Relaxed structures: CaMg11Pd

One point defect at a time was put into CaMg11Pd: Mg vacancy (next to 1 Ca, 12 Mg and 1 Pd); Ca vacancy; Pd vacancy. The perfect cell has 52 atoms. Its lattice was held, and the atoms relaxed.

A neutral Mg vacancy (next to 1 Ca, 12 Mg and 1 Pd) in CaMg11Pd (C2/m), 52-atom cell, relaxed in r2SCAN:
51
Lattice="-11.4932 0 0.0398 5.5672 7.2014 -7.1697 5.5672 -7.2014 -7.1697" pbc="T T T"
Mg 2.493 -1.458 -12.757
Mg 8.134 1.493 -12.755
Mg 8.261 -1.466 -12.726
Mg 2.163 1.573 -12.506
Mg 5.551 -2.441 -11.758
Mg -0.182 -2.454 -11.703
Mg 5.485 2.466 -11.724
Mg -1.469 0.15 -10.893
Mg 4.088 0.007 -10.775
Pd 6.95 0.015 -10.737
Pd 1.316 -0.158 -10.57
Mg 2.614 -2.475 -9.729
Mg -3.113 -2.365 -9.721
Mg -3.186 2.421 -9.736
Mg 2.721 2.476 -9.664
Mg 5.623 -1.512 -8.784
Mg -0.037 1.483 -8.767
Mg -0.171 -1.519 -8.727
Mg 5.632 1.477 -8.725
Mg 1.225 -3.611 -7.161
Ca 2.675 0 -7.181
Mg -1.586 3.588 -7.187
Mg 1.285 3.604 -7.155
Mg -1.651 -3.655 -7.079
Mg 4.113 -3.608 -7.129
Mg -4.506 -3.543 -7.117
Ca -3.047 0.016 -7.145
Mg -4.46 3.602 -7.145
Mg 4.165 3.639 -7.138
Mg -0.243 -1.487 -5.566
Mg -6.026 -1.402 -5.614
Mg -0.227 1.504 -5.562
Mg -5.975 1.545 -5.515
Mg 2.728 -2.434 -4.618
Mg -2.943 2.415 -4.566
Mg -2.92 -2.412 -4.542
Mg 2.798 2.455 -4.545
Pd -7.312 0.006 -3.568
Pd -1.547 0.013 -3.561
Mg 1.312 0.013 -3.564
Mg -4.465 -0.031 -3.531
Mg -5.856 -2.667 -2.76
Mg -0.123 -2.45 -2.582
Mg -0.156 2.467 -2.566
Mg -5.933 2.431 -2.529
Mg -8.54 -1.546 -1.628
Mg -2.836 -1.502 -1.587
Mg -2.863 1.496 -1.579
Mg -8.63 1.465 -1.484
Ca -0.036 -0.028 -0.075
Ca -5.77 -0.026 -0.011

A neutral Mg vacancy (next to 1 Ca, 12 Mg and 1 Pd) in CaMg11Pd (C2/m), 52-atom cell, relaxed in PBEsol:
51
Lattice="-11.4821 0 0.0369 5.5602 7.1779 -7.1214 5.5602 -7.1779 -7.1214" pbc="T T T"
Mg 2.46 -1.393 -12.702
Mg 8.12 1.462 -12.694
Mg 8.271 -1.451 -12.634
Mg 1.92 1.621 -12.353
Mg 5.551 -2.406 -11.682
Mg -0.168 -2.45 -11.617
Mg 5.529 2.459 -11.636
Mg -1.316 0.244 -10.951
Mg 4.077 0.039 -10.742
Pd 6.904 0.027 -10.688
Pd 1.356 -0.16 -10.437
Mg 2.637 -2.469 -9.663
Mg -3.088 -2.27 -9.669
Mg -3.16 2.362 -9.672
Mg 2.712 2.46 -9.575
Mg -0.191 -1.516 -8.666
Mg 5.601 -1.497 -8.735
Mg -0.045 1.468 -8.672
Mg 5.624 1.469 -8.661
Mg 1.249 -3.586 -7.119
Mg -4.46 -3.477 -7.125
Ca -3.06 0.018 -7.071
Ca 2.661 -0.004 -7.132
Mg -4.453 3.586 -7.098
Mg -1.583 3.59 -7.119
Mg 1.286 3.589 -7.085
Mg 4.163 3.632 -7.082
Ca -0.19 7.136 -7.142
Mg -1.631 -3.701 -6.995
Mg 4.16 -3.663 -7.043
Mg -6.03 -1.397 -5.59
Mg -0.252 -1.484 -5.538
Mg -5.981 1.534 -5.479
Mg -0.241 1.489 -5.523
Mg 2.734 -2.428 -4.59
Mg -2.925 -2.402 -4.512
Mg -2.953 2.389 -4.538
Mg 2.795 2.449 -4.488
Pd -7.317 0.004 -3.55
Mg -4.478 -0.044 -3.503
Pd -1.547 0 -3.532
Mg 1.313 0.008 -3.544
Mg -5.85 -2.697 -2.764
Mg -0.144 -2.437 -2.572
Mg -0.165 2.454 -2.563
Mg -5.946 2.402 -2.5
Mg -8.525 -1.557 -1.628
Mg -2.846 -1.5 -1.567
Mg -2.866 1.488 -1.578
Mg -8.628 1.42 -1.435
Ca -0.066 -0.049 -0.148

A neutral Ca vacancy in CaMg11Pd (C2/m), 52-atom cell, relaxed in r2SCAN:
{"group": "C2/m", "cell": {"a": 18.155, "b": 14.403, "c": 11.493, "beta": 128.03}, "sites": [["Ca", "2c", 0, 0, 0.5], ["Ca", "4i", 0.0017, 0.5, 0.2521], ["Mg", "4i", 0.2452, 0.5, 0.8742], ["Mg", "4i", 0.2486, 0, 0.6236], ["Mg", "8j", 0.0009, 0.2484, 0.376], ["Mg", "8j", 0.0012, 0.2535, 0.1273], ["Mg", "8j", 0.1102, 0.1028, 0.3497], ["Mg", "8j", 0.1108, 0.3952, 0.6038], ["Mg", "8j", 0.1116, 0.1044, 0.8531], ["Mg", "8j", 0.1118, 0.3966, 0.1038], ["Mg", "8j", 0.1775, 0.1654, 0.1802], ["Mg", "8j", 0.1798, 0.329, 0.9342], ["Mg", "8j", 0.181, 0.3305, 0.436], ["Mg", "8j", 0.1815, 0.1715, 0.6852], ["Pd", "4i", 0.2448, 0.5, 0.6176], ["Pd", "4i", 0.2484, 0, 0.8723]]}

A neutral Ca vacancy in CaMg11Pd (C2/m), 52-atom cell, relaxed in PBEsol:
{"group": "C2/m", "cell": {"a": 18.07, "b": 14.356, "c": 11.482, "beta": 128.17}, "sites": [["Ca", "2c", 0, 0, 0.5], ["Ca", "4i", 0.0019, 0.5, 0.2524], ["Mg", "4i", 0.2445, 0.5, 0.8744], ["Mg", "4i", 0.2486, 0, 0.6238], ["Mg", "8j", 0.0009, 0.2485, 0.3762], ["Mg", "8j", 0.0013, 0.2536, 0.1275], ["Mg", "8j", 0.1097, 0.1024, 0.3493], ["Mg", "8j", 0.1104, 0.3956, 0.6033], ["Mg", "8j", 0.1112, 0.3971, 0.1031], ["Mg", "8j", 0.1113, 0.1041, 0.8522], ["Mg", "8j", 0.1767, 0.1634, 0.1796], ["Mg", "8j", 0.1796, 0.3296, 0.9347], ["Mg", "8j", 0.1811, 0.3314, 0.4367], ["Mg", "8j", 0.1818, 0.1711, 0.6858], ["Pd", "4i", 0.2448, 0.5, 0.6174], ["Pd", "4i", 0.2486, 0, 0.8721]]}

A neutral Pd vacancy in CaMg11Pd (C2/m), 52-atom cell, relaxed in r2SCAN:
{"group": "C2/m", "cell": {"a": 18.155, "b": 14.403, "c": 11.493, "beta": 128.03}, "sites": [["Ca", "4i", 0.2467, 0.5, 0.6202], ["Ca", "4i", 0.2485, 0, 0.8756], ["Mg", "2b", 0, 0.5, 0], ["Mg", "2d", 0, 0.5, 0.5], ["Mg", "4e", 0.25, 0.25, 0], ["Mg", "4f", 0.25, 0.25, 0.5], ["Mg", "4i", 0.0009, 0, 0.7471], ["Mg", "8j", 0.0691, 0.1707, 0.6898], ["Mg", "8j", 0.0697, 0.3299, 0.4408], ["Mg", "8j", 0.071, 0.3314, 0.9424], ["Mg", "8j", 0.0722, 0.1777, 0.2031], ["Mg", "8j", 0.1367, 0.1059, 0.0203], ["Mg", "8j", 0.1386, 0.3955, 0.7706], ["Mg", "8j", 0.1389, 0.3967, 0.2718], ["Mg", "8j", 0.1391, 0.1036, 0.5223], ["Mg", "8j", 0.2498, 0.2498, 0.2499], ["Pd", "2c", 0, 0, 0.5], ["Pd", "4i", 0.0008, 0.5, 0.7507]]}

A neutral Pd vacancy in CaMg11Pd (C2/m), 52-atom cell, relaxed in PBEsol:
{"group": "C2/m", "cell": {"a": 18.07, "b": 14.356, "c": 11.482, "beta": 128.17}, "sites": [["Ca", "4i", 0.2466, 0.5, 0.6199], ["Ca", "4i", 0.2483, 0, 0.8755], ["Mg", "2b", 0, 0.5, 0], ["Mg", "2d", 0, 0.5, 0.5], ["Mg", "4e", 0.25, 0.25, 0], ["Mg", "4f", 0.25, 0.25, 0.5], ["Mg", "4i", 0.0006, 0, 0.747], ["Mg", "8j", 0.0691, 0.17, 0.6892], ["Mg", "8j", 0.0697, 0.3307, 0.4402], ["Mg", "8j", 0.0712, 0.3324, 0.9418], ["Mg", "8j", 0.072, 0.1771, 0.2031], ["Mg", "8j", 0.1365, 0.1054, 0.0211], ["Mg", "8j", 0.1393, 0.396, 0.7712], ["Mg", "8j", 0.1393, 0.397, 0.2722], ["Mg", "8j", 0.1397, 0.1032, 0.5233], ["Mg", "8j", 0.2497, 0.2497, 0.2498], ["Pd", "2c", 0, 0, 0.5], ["Pd", "4i", 0.0008, 0.5, 0.7505]]}
